Relaxed structures: TaWMo2

In TaWMo2, every Mo atom was replaced by Ti or Nb. Each began in the structure of TaWMo2, and the atoms and the lattice relaxed within its symmetry.

TaWMo2 (F-43m), relaxed in PBEsol (our DFT code):
{"group": "F-43m", "cell": {"a": 6.336}, "sites": [["Mo", "4a", 0, 0, 0], ["Mo", "4c", 0.25, 0.25, 0.25], ["Ta", "4b", 0, 0, 0.5], ["W", "4d", 0.25, 0.25, 0.75]]}

TaWMo2 (F-43m), relaxed in r2SCAN (our DFT code):
{"group": "F-43m", "cell": {"a": 6.375}, "sites": [["Mo", "4a", 0, 0, 0], ["Mo", "4c", 0.25, 0.25, 0.25], ["Ta", "4b", 0, 0, 0.5], ["W", "4d", 0.25, 0.25, 0.75]]}

TaWMo2 (F-43m), relaxed in PBE (SIESTA):
{"group": "F-43m", "cell": {"a": 6.408}, "sites": [["Mo", "4a", 0, 0, 0], ["Mo", "4c", 0.25, 0.25, 0.25], ["Ta", "4b", 0, 0, 0.5], ["W", "4d", 0.25, 0.25, 0.75]]}

TaWTi2 (F-43m), spin-polarized, relaxed in r2SCAN (our DFT code) (doubtful):
{"group": "F-43m", "cell": {"a": 6.466}, "sites": [["Ta", "4b", 0, 0, 0.5], ["Ti", "4a", 0, 0, 0], ["Ti", "4c", 0.25, 0.25, 0.25], ["W", "4d", 0.25, 0.25, 0.75]]}

TaWNb2 (F-43m), relaxed in r2SCAN (our DFT code):
{"group": "F-43m", "cell": {"a": 6.523}, "sites": [["Nb", "4a", 0, 0, 0], ["Nb", "4c", 0.25, 0.25, 0.25], ["Ta", "4b", 0, 0, 0.5], ["W", "4d", 0.25, 0.25, 0.75]]}

TaWNb2 (F-43m), relaxed in PBE (SIESTA):
{"group": "F-43m", "cell": {"a": 6.548}, "sites": [["Nb", "4a", 0, 0, 0], ["Nb", "4c", 0.25, 0.25, 0.25], ["Ta", "4b", 0, 0, 0.5], ["W", "4d", 0.25, 0.25, 0.75]]}

TaWTi2 (F-43m), held on the lattice of TaWMo2, spin-polarized, relaxed in PBEsol (our DFT code):
{"group": "F-43m", "cell": {"a": 6.336}, "sites": [["Ta", "4b", 0, 0, 0.5], ["Ti", "4a", 0, 0, 0], ["Ti", "4c", 0.25, 0.25, 0.25], ["W", "4d", 0.25, 0.25, 0.75]]}

TaWTi2 (F-43m), held on the lattice of TaWMo2, spin-polarized, relaxed in r2SCAN (our DFT code) (doubtful):
{"group": "F-43m", "cell": {"a": 6.375}, "sites": [["Ta", "4b", 0, 0, 0.5], ["Ti", "4a", 0, 0, 0], ["Ti", "4c", 0.25, 0.25, 0.25], ["W", "4d", 0.25, 0.25, 0.75]]}
